Computed properties of FeTaSe3 (P21/m)

This crystal was modelled from FeTaTe3 (P21/m) by replacing Te by Se.

How was it computed?
Structure relaxed by r2SCAN+D3(BJ) in our DFT code. Relaxed separately: the hybrid HSE06+D3(BJ) (our DFT code).

Computing times, on virtual CPUs of a shared AMD EPYC server
Method | k-points | One run
r2SCAN+D3(BJ) (our DFT code) | 4×8×3 | 2.4 min on 1 CPU
MS-B86bl (VASP) | 4×8×3 | not given
r2SCAN (VASP) | 4×8×3 | not given
HSE12 (our DFT code) | 3×5×2 | 3.7 min on 2 CPUs
HSE06+D3(BJ) (our DFT code) | 4×8×3 | 2.5 min on 8 CPUs
PBEsol+DMFT (w2dynamics) | 10×6×4 | not given
One run is the wall time to compute the 10-atom cell from scratch, at fixed geometry with those k-points, plus any analysis of its bands, orbitals and charges, which differs between methods. DMFT's k-points and times are for primitive cells, which can have fewer atoms, and one run covers its bands and all the iterations of its loop.

r2SCAN+D3(BJ) tends to overstate a metal's moments. HSE06+D3(BJ) (our DFT code): In tests on layered crystals, this functional made a layer's own lattice about 1% too small, and put the layers about 3% too close. HSE06+D3(BJ) tends to make a metal's bands too wide and its moments too large, so a GGA is often nearer to measurement. Bulk FeTaSe3 was computed with parallel spins. At its relaxed geometry under rVV10, the lower of two antiparallel starts ends about 40 meV per magnetic atom lower, so the moment, gap and stability given are not the ground state's. That test may not hold for r2SCAN+D3(BJ), which finds much larger moments.

Where are the atoms?
The crystal is monoclinic (P21/m). Its primitive cell in extended XYZ format, in Å:
10
Lattice="6.9121 0 -0.4711 0 3.5276 0 -3.7696 0 9.2287" pbc="T T T"
Fe -1.164 2.646 3.788
Fe 4.307 0.882 4.969
Se -1.087 2.646 6.239
Se 4.23 0.882 2.518
Se 1 2.646 2.896
Se 2.142 0.882 5.861
Se 1.601 2.646 8.843
Se 1.541 0.882 -0.086
Ta 3.604 2.646 7.064
Ta -0.462 0.882 1.694

What is known of its stability?
At 0 K, r2SCAN+D3(BJ) finds no imaginary vibration at the zone centre.

What does the calculation predict?
Property | Method and value
Formation energy (eV/atom) | r2SCAN+D3(BJ) gives −0.678, HSE06+D3(BJ) gives −0.710
Spin moment per atom (μB) | r2SCAN+D3(BJ) gives 0.58, HSE06+D3(BJ) gives 0.58
Volume per atom (Å³) | r2SCAN+D3(BJ) gives 21.88, HSE06+D3(BJ) gives 20.77

It has no band gap in r2SCAN+D3(BJ), and the states at the Fermi level are mainly Fe d and Se p. It has none in HSE06+D3(BJ) either. rVV10 in our DFT code disagrees on the spin moment per atom, giving 0.30 μB. Dynamical mean-field theory (PBEsol+DMFT in w2dynamics; U = 6.6 eV and J = 0.82 eV on Fe d; a static U of 3 eV on Se p) describes the paramagnet at 600 K. Such results depend on U and J, and some true Mott insulators stay metals. The paramagnet is a bad metal, in which d electrons of Fe scatter too strongly to form quasiparticles, so it has no mass enhancement. It has unscreened d moments of up to 2.5 μB.